MnFe2 (Cmme)

The starting structure is that of Fe (Im-3m), with 1/3 of the Fe replaced by Mn in one ordered arrangement.

Method
We optimised the atoms and lattice with plane-wave PBEsol in VASP, keeping the symmetry.

Computing times, on virtual CPUs of a shared server
Method | k-points | One run
PBEsol (VASP) | 17×17×3 | 2.7 min on 16 CPUs
One run is the wall time to compute the 6-atom cell from scratch, at fixed geometry with those k-points, plus any analysis of its bands, orbitals and charges, which differs between methods.

The density of states is a broadened average over interpolated bands, and can be 20% or more from the value at the Fermi level itself. The formation energy's elemental references include antiferromagnetic fcc Mn. The spins were started parallel, and another order may lie lower. The k-mesh alone can make changes of about 3% in the density of states, so its trend here is hardly resolved.

Structure
The crystal is orthorhombic (Cmme). Its primitive cell in fractional coordinates:
a, b, c = 2.4, 2.4, 11.866 Å; α, β, γ = 90°, 90°, 109.52°
Mn 0.25 0.75 0.9192
Mn 0.75 0.25 0.0808
Fe 0.75 0.25 0.7516
Fe 0.25 0.75 0.2484
Fe 0.75 0.25 0.416
Fe 0.25 0.75 0.584

Properties
Formation energy (eV/atom): PBEsol gives 0.040
Spin moment per atom (μB): PBEsol gives 1.68
Volume per atom (Å³): PBEsol gives 10.74
Density of states at E_F (states/eV per atom): PBEsol gives 1.28

It has no band gap in PBEsol, and the states at the Fermi level are mainly Mn d and Fe d. The force field MEAM disagrees on the volume per atom, giving 11.92 Å³. The machine-learned potential SevenNet-l3i5 has no result, as it relaxes the parent to another structure.

Stability
In PBEsol it is unstable against its elements.